Relaxed structures: InB3N3As

Hydrostatic pressure was applied to InB3N3As. The atoms and the lattice relaxed at each pressure.

InB3N3As (Pmm2), unstable to distortion according to a learned potential, relaxed in PBE+D3(BJ) (VASP) (doubtful):
{"group": "Pmm2", "cell": {"a": 2.611, "b": 6.829, "c": 8.315}, "sites": [["As", "1c", 0.5, 0, 0.7641], ["B", "1b", 0, 0.5, 0.9811], ["B", "1c", 0.5, 0, 0.5108], ["B", "1d", 0.5, 0.5, 0.5754], ["In", "1a", 0, 0, 0.1694], ["N", "1a", 0, 0, 0.4358], ["N", "1b", 0, 0.5, 0.5738], ["N", "1d", 0.5, 0.5, 0.9894]]}

InB3N3As (Pmm2), unstable to distortion according to a learned potential, relaxed in LDA (CP2K):
{"group": "Pmm2", "cell": {"a": 2.6, "b": 6.788, "c": 8.196}, "sites": [["As", "1c", 0.5, 0, 0.7459], ["B", "1b", 0, 0.5, 0.9868], ["B", "1c", 0.5, 0, 0.4918], ["B", "1d", 0.5, 0.5, 0.6075], ["In", "1a", 0, 0, 0.1488], ["N", "1a", 0, 0, 0.4161], ["N", "1b", 0, 0.5, 0.6075], ["N", "1d", 0.5, 0.5, 0.9956]]}

InB3N3As (Pmm2), at 0.5 GPa, relaxed in PBE+D3(BJ) (VASP):
{"group": "Pmm2", "cell": {"a": 2.609, "b": 6.65, "c": 8.25}, "sites": [["As", "1c", 0.5, 0, 0.765], ["B", "1b", 0, 0.5, 0.9821], ["B", "1c", 0.5, 0, 0.5098], ["B", "1d", 0.5, 0.5, 0.5764], ["In", "1a", 0, 0, 0.166], ["N", "1a", 0, 0, 0.4344], ["N", "1b", 0, 0.5, 0.5749], ["N", "1d", 0.5, 0.5, 0.9914]]}

InB3N3As (Pmm2), at 0.5 GPa, relaxed in LDA (CP2K):
{"group": "Pmm2", "cell": {"a": 2.601, "b": 6.456, "c": 8.141}, "sites": [["As", "1c", 0.5, 0, 0.7381], ["B", "1b", 0, 0.5, 0.9973], ["B", "1c", 0.5, 0, 0.4827], ["B", "1d", 0.5, 0.5, 0.6146], ["In", "1a", 0, 0, 0.1378], ["N", "1a", 0, 0, 0.4072], ["N", "1b", 0, 0.5, 0.6152], ["N", "1d", 0.5, 0.5, 0.0071]]}

InB3N3As (Pmm2), at 1 GPa, relaxed in PBE+D3(BJ) (VASP):
{"group": "Pmm2", "cell": {"a": 2.607, "b": 6.517, "c": 8.201}, "sites": [["As", "1c", 0.5, 0, 0.7668], ["B", "1b", 0, 0.5, 0.9807], ["B", "1c", 0.5, 0, 0.5102], ["B", "1d", 0.5, 0.5, 0.5767], ["In", "1a", 0, 0, 0.1648], ["N", "1a", 0, 0, 0.4346], ["N", "1b", 0, 0.5, 0.5753], ["N", "1d", 0.5, 0.5, 0.9908]]}

InB3N3As (Pmm2), at 1 GPa, relaxed in LDA (CP2K):
{"group": "Pmm2", "cell": {"a": 2.603, "b": 6.269, "c": 8.026}, "sites": [["As", "1c", 0.5, 0, 0.7283], ["B", "1b", 0, 0.5, 0.0259], ["B", "1c", 0.5, 0, 0.4683], ["B", "1d", 0.5, 0.5, 0.6168], ["In", "1a", 0, 0, 0.1182], ["N", "1a", 0, 0, 0.393], ["N", "1b", 0, 0.5, 0.6166], ["N", "1d", 0.5, 0.5, 0.0328]]}

InB3N3As (Pmm2), at 2 GPa, relaxed in PBE+D3(BJ) (VASP):
{"group": "Pmm2", "cell": {"a": 2.607, "b": 6.254, "c": 8.059}, "sites": [["As", "1c", 0.5, 0, 0.7621], ["B", "1b", 0, 0.5, 0.9887], ["B", "1c", 0.5, 0, 0.5014], ["B", "1d", 0.5, 0.5, 0.5856], ["In", "1a", 0, 0, 0.1512], ["N", "1a", 0, 0, 0.4255], ["N", "1b", 0, 0.5, 0.5848], ["N", "1d", 0.5, 0.5, 0.0007]]}

InB3N3As (Pmm2), at 2 GPa, relaxed in LDA (CP2K):
{"group": "Pmm2", "cell": {"a": 2.603, "b": 6.016, "c": 7.964}, "sites": [["As", "1c", 0.5, 0, 0.7306], ["B", "1b", 0, 0.5, 0.0245], ["B", "1c", 0.5, 0, 0.4697], ["B", "1d", 0.5, 0.5, 0.6153], ["In", "1a", 0, 0, 0.118], ["N", "1a", 0, 0, 0.3944], ["N", "1b", 0, 0.5, 0.615], ["N", "1d", 0.5, 0.5, 0.0325]]}
